Zr2CuP (Amm2)

This crystal was modelled from Zr2NiP (Amm2) by replacing Ni by Cu.

How was it computed?
The geometry is from r2SCAN (our DFT code, 500 eV cutoff) under symmetry constraints. Values from the hybrid HSE06 (our DFT code) follow a separate relaxation.

Computing times, on virtual CPUs of a shared AMD EPYC server
Method | k-points | One run
r2SCAN (our DFT code) | 11×12×12 | 73 s on 1 CPU
r2SCAN+rVV10 (our DFT code) | 11×12×12 | 66 s on 1 CPU
HSE06 (our DFT code) | 9×10×10 | 52 s on 6 CPUs
One run is the wall time to compute the 4-atom cell from scratch, at fixed geometry with those k-points, plus any analysis of its bands, orbitals and charges, which differs between methods.

The formation energy's elemental references include orthorhombic P. The plasma energy is the unscreened one, from the bands' slopes on the Fermi surface, which was sampled on a fine grid of its own, and not on the k-mesh. It is not the plasmon's energy, which is shifted by transitions between bands. Among metals that have been measured, Drude fits to optical data mostly come within 10% of such values for simple and noble metals. They are up to about 40% lower for transition metals and their compounds, and lower still for strongly correlated ones. The mean over directions is a root mean square. The resistivity is only the part that phonons cause in a perfect, ordered crystal, by the Boltzmann equation with harmonic phonons and no thermal expansion. In tests, half of 74 compounds measured 1.1 to 2 times r2SCAN's value, or 1.2 to 2.1 times PBEsol's, in part from their defects. A quarter measured more, carbides often several times as much, and a few about a third less than was computed. The mean over directions is the inverse of the mean conductivity, and is near a polycrystal's value. HSE06 tends to make a metal's bands too wide and its moments too large, so a GGA is often nearer to measurement.

What does the calculation predict?
Formation energy (eV/atom): r2SCAN gives −0.944, HSE06 gives −0.939
Volume per atom (Å³): r2SCAN gives 17.09, HSE06 gives 17.01
Resistivity from phonons at 300 K (mean over directions), in μΩ cm: r2SCAN gives 28.2
Drude plasma energy (mean over directions), in eV: r2SCAN gives 3.92

It has no band gap in r2SCAN, and the states at the Fermi level are mainly Zr d. It has none in HSE06 either. GAM in the program VASP disagrees on the formation energy, giving −0.624 eV/atom.

What is known of its stability?
At 0 K, r2SCAN finds no imaginary vibration in a supercell of 256 atoms.

Where are the atoms?
The crystal is orthorhombic (Amm2). Its primitive cell in JSON:
{"lattice_angstrom": [[3.6687, 0.0, 0.0], [0.0, 1.8619, 5.0043], [0.0, -1.8619, 5.0043]], "species": ["P", "Cu", "Zr", "Zr"], "fractional": [[0.5, 0.427, 0.427], [0.0, 0.2821, 0.2821], [0.0, 0.0018, 0.0018], [0.5, 0.7043, 0.7043]]}